HfFeAs (Pnma)

The starting structure is Materials Project mp-1212428.

VASP relaxed the atoms and the lattice in PBE, with PBE PAW potentials (Fe_pv, As, Hf_pv), a 520 eV cutoff, Gaussian smearing of 0.1 eV and 7×4×2 k-points along the computed cell's own vectors. The spins are collinear and spin–orbit coupling is left out, so no moment has an orbital part. An atom's moment is the part within a sphere round it, so the atoms' moments needn't add up to the cell's. In a test, a search of spin orders like the one below ended with antiparallel spins for three in four known antiferromagnets, and with parallel ones for seven in eight ferromagnets.

Computing times, on virtual CPUs of a shared server
Method | k-points | Work | Runs | Total CPU time
PBE (VASP) | 7×4×2 | 1 cell of 24 atoms, relaxed | 8 | 8.3 h
A total includes any relaxation, mostly from another method's geometry, and further runs for band edges, spin states, other properties or references, whose cells and meshes can differ.

The PBE formation energy is against the pure elements, each relaxed by the same method, and has no fitted corrections. In a test on known compounds, such values lay typically 0.05 eV per atom from measured enthalpies, and over 0.18 in one case of ten. It doesn't show whether the crystal is stable against other compounds.

The crystal is orthorhombic (Pnma). Its 24-atom cell in fractional coordinates:
a, b, c = 3.893, 6.401, 14.408 Å; α, β, γ = 90°, 90°, 90°
Fe 0.75 0.6485 0.7185
Fe 0.25 0.3515 0.7815
Fe 0.25 0.8515 0.9685
Fe 0.75 0.1485 0.5315
Fe 0.75 0.6485 0.2185
Fe 0.25 0.3515 0.2815
Fe 0.25 0.8515 0.4685
Fe 0.75 0.1485 0.0315
As 0.75 0.7764 0.5576
As 0.25 0.2236 0.9424
As 0.25 0.7236 0.8076
As 0.75 0.2764 0.6924
As 0.75 0.7764 0.0576
As 0.25 0.2236 0.4424
As 0.25 0.7236 0.3076
As 0.75 0.2764 0.1924
Hf 0.75 0.0155 0.8443
Hf 0.25 0.9845 0.6557
Hf 0.25 0.4845 0.5943
Hf 0.75 0.5155 0.9057
Hf 0.75 0.0155 0.3443
Hf 0.25 0.9845 0.1557
Hf 0.25 0.4845 0.0943
Hf 0.75 0.5155 0.4057

Spin moments in μB, in the same order of atoms:
PBE: 0.36 0.44 0.44 −0.36 −0.36 −0.44 −0.44 0.36 0.00 0.00 0.00 0.00 0.00 0.00 0.00 0.00 −0.02 0.03 −0.03 −0.02 0.02 −0.03 0.03 0.02

Net spin moment of the 24-atom cell: PBE gives 0.00 μB
Formation energy: PBE gives −0.703 eV/atom
Volume: PBE gives 14.96 Å³ per atom

In PBE the state given has antiparallel spins that cancel, and no gap or one of under 0.1 eV. Its spins started with sizes of 3 μB on Fe. The cell was doubled to hold this order. The crystal was first relaxed from a start with parallel spins, and two other patterns of signs were then tried at that geometry. The lower lay 2 meV per atom of Fe below the first state, so it was relaxed in its turn and is the one given. The first had parallel spins, with a net moment of 0.91 μB for this cell. So small a difference leaves the true order open. The relaxation kept the symmetry of the atoms and their starting spins. Any distortions of under 0.02 Å were then averaged out.